Relaxed structures: Sr3CaO4

In Sr3CaO4, a fraction x of the Sr atoms was replaced by Ba. Every composition used one cell of 8 atoms with 3 of these sites, and the atoms and the lattice relaxed.

Sr3CaO4 (Pm-3m), relaxed in HSE06 (VASP):
{"group": "Pm-3m", "cell": {"a": 5.087}, "sites": [["Ca", "1a", 0, 0, 0], ["O", "1b", 0.5, 0.5, 0.5], ["O", "3d", 0, 0, 0.5], ["Sr", "3c", 0, 0.5, 0.5]]}

Sr3CaO4 (Pm-3m), relaxed in r2SCAN (VASP):
{"group": "Pm-3m", "cell": {"a": 5.092}, "sites": [["Ca", "1a", 0, 0, 0], ["O", "1b", 0.5, 0.5, 0.5], ["O", "3d", 0, 0, 0.5], ["Sr", "3c", 0, 0.5, 0.5]]}

Sr3CaO4 (Pm-3m), relaxed in LDA (GPAW):
{"group": "Pm-3m", "cell": {"a": 5.0}, "sites": [["Ca", "1a", 0, 0, 0], ["O", "1b", 0.5, 0.5, 0.5], ["O", "3d", 0, 0, 0.5], ["Sr", "3c", 0, 0.5, 0.5]]}

Sr3CaO4 (Pm-3m), relaxed in SCAN+rVV10 (VASP):
{"group": "Pm-3m", "cell": {"a": 5.076}, "sites": [["Ca", "1a", 0, 0, 0], ["O", "1b", 0.5, 0.5, 0.5], ["O", "3d", 0, 0, 0.5], ["Sr", "3c", 0, 0.5, 0.5]]}

Sr3CaO4 (Pm-3m), relaxed in rSCAN (VASP):
{"group": "Pm-3m", "cell": {"a": 5.081}, "sites": [["Ca", "1a", 0, 0, 0], ["O", "1b", 0.5, 0.5, 0.5], ["O", "3d", 0, 0, 0.5], ["Sr", "3c", 0, 0.5, 0.5]]}

BaSr2CaO4 (P4/mmm), unstable to distortion according to a learned potential, relaxed in HSE06 (VASP):
{"group": "P4/mmm", "cell": {"a": 5.2, "c": 5.205}, "sites": [["Ba", "1c", 0.5, 0.5, 0], ["Ca", "1a", 0, 0, 0], ["O", "1b", 0, 0, 0.5], ["O", "1d", 0.5, 0.5, 0.5], ["O", "2f", 0, 0.5, 0], ["Sr", "2e", 0, 0.5, 0.5]]}

BaSr2CaO4 (P4/mmm), unstable to distortion according to a learned potential, relaxed in PBEsol (VASP):
{"group": "P4/mmm", "cell": {"a": 5.169, "c": 5.173}, "sites": [["Ba", "1c", 0.5, 0.5, 0], ["Ca", "1a", 0, 0, 0], ["O", "1b", 0, 0, 0.5], ["O", "1d", 0.5, 0.5, 0.5], ["O", "2f", 0, 0.5, 0], ["Sr", "2e", 0, 0.5, 0.5]]}

BaSr2CaO4 (P4/mmm), unstable to distortion according to a learned potential, relaxed in LDA (GPAW):
{"group": "P4/mmm", "cell": {"a": 5.124, "c": 5.129}, "sites": [["Ba", "1c", 0.5, 0.5, 0], ["Ca", "1a", 0, 0, 0], ["O", "1b", 0, 0, 0.5], ["O", "1d", 0.5, 0.5, 0.5], ["O", "2f", 0, 0.5, 0], ["Sr", "2e", 0, 0.5, 0.5]]}

BaSr2CaO4 (P4/mmm), unstable to distortion according to a learned potential, relaxed in SCAN+rVV10 (VASP):
{"group": "P4/mmm", "cell": {"a": 5.187, "c": 5.19}, "sites": [["Ba", "1c", 0.5, 0.5, 0], ["Ca", "1a", 0, 0, 0], ["O", "1b", 0, 0, 0.5], ["O", "1d", 0.5, 0.5, 0.5], ["O", "2f", 0, 0.5, 0], ["Sr", "2e", 0, 0.5, 0.5]]}

BaSr2CaO4 (P4/mmm), unstable to distortion according to a learned potential, relaxed in rSCAN (VASP):
{"group": "P4/mmm", "cell": {"a": 5.198, "c": 5.202}, "sites": [["Ba", "1c", 0.5, 0.5, 0], ["Ca", "1a", 0, 0, 0], ["O", "1b", 0, 0, 0.5], ["O", "1d", 0.5, 0.5, 0.5], ["O", "2f", 0, 0.5, 0], ["Sr", "2e", 0, 0.5, 0.5]]}

Ba2SrCaO4 (P4/mmm), unstable to distortion according to a learned potential, relaxed in PBEsol (VASP):
{"group": "P4/mmm", "cell": {"a": 5.273, "c": 5.262}, "sites": [["Ba", "2e", 0, 0.5, 0.5], ["Ca", "1a", 0, 0, 0], ["O", "1b", 0, 0, 0.5], ["O", "1d", 0.5, 0.5, 0.5], ["O", "2f", 0, 0.5, 0], ["Sr", "1c", 0.5, 0.5, 0]]}

Ba2SrCaO4 (P4/mmm), unstable to distortion according to a learned potential, relaxed in r2SCAN (VASP):
{"group": "P4/mmm", "cell": {"a": 5.317, "c": 5.307}, "sites": [["Ba", "2e", 0, 0.5, 0.5], ["Ca", "1a", 0, 0, 0], ["O", "1b", 0, 0, 0.5], ["O", "1d", 0.5, 0.5, 0.5], ["O", "2f", 0, 0.5, 0], ["Sr", "1c", 0.5, 0.5, 0]]}

Ba2SrCaO4 (P4/mmm), unstable to distortion according to a learned potential, relaxed in SCAN+rVV10 (VASP):
{"group": "P4/mmm", "cell": {"a": 5.294, "c": 5.284}, "sites": [["Ba", "2e", 0, 0.5, 0.5], ["Ca", "1a", 0, 0, 0], ["O", "1b", 0, 0, 0.5], ["O", "1d", 0.5, 0.5, 0.5], ["O", "2f", 0, 0.5, 0], ["Sr", "1c", 0.5, 0.5, 0]]}

Ba2SrCaO4 (P4/mmm), unstable to distortion according to a learned potential, relaxed in rSCAN (VASP):
{"group": "P4/mmm", "cell": {"a": 5.308, "c": 5.299}, "sites": [["Ba", "2e", 0, 0.5, 0.5], ["Ca", "1a", 0, 0, 0], ["O", "1b", 0, 0, 0.5], ["O", "1d", 0.5, 0.5, 0.5], ["O", "2f", 0, 0.5, 0], ["Sr", "1c", 0.5, 0.5, 0]]}

Ba2SrCaO4 (P4/mmm), unstable to distortion according to a learned potential, relaxed in LDA (SIESTA):
{"group": "P4/mmm", "cell": {"a": 5.235, "c": 5.221}, "sites": [["Ba", "2e", 0, 0.5, 0.5], ["Ca", "1a", 0, 0, 0], ["O", "1b", 0, 0, 0.5], ["O", "1d", 0.5, 0.5, 0.5], ["O", "2f", 0, 0.5, 0], ["Sr", "1c", 0.5, 0.5, 0]]}

Ba3CaO4 (Pm-3m), unstable to distortion according to a learned potential, relaxed in LDA (GPAW):
{"group": "Pm-3m", "cell": {"a": 5.331}, "sites": [["Ba", "3c", 0, 0.5, 0.5], ["Ca", "1a", 0, 0, 0], ["O", "1b", 0.5, 0.5, 0.5], ["O", "3d", 0, 0, 0.5]]}

Ba3CaO4 (Pm-3m), unstable to distortion according to a learned potential, relaxed in SCAN+rVV10 (VASP):
{"group": "Pm-3m", "cell": {"a": 5.384}, "sites": [["Ba", "3c", 0, 0.5, 0.5], ["Ca", "1a", 0, 0, 0], ["O", "1b", 0.5, 0.5, 0.5], ["O", "3d", 0, 0, 0.5]]}

Ba3CaO4 (Pm-3m), unstable to distortion according to a learned potential, relaxed in rSCAN (VASP):
{"group": "Pm-3m", "cell": {"a": 5.399}, "sites": [["Ba", "3c", 0, 0.5, 0.5], ["Ca", "1a", 0, 0, 0], ["O", "1b", 0.5, 0.5, 0.5], ["O", "3d", 0, 0, 0.5]]}
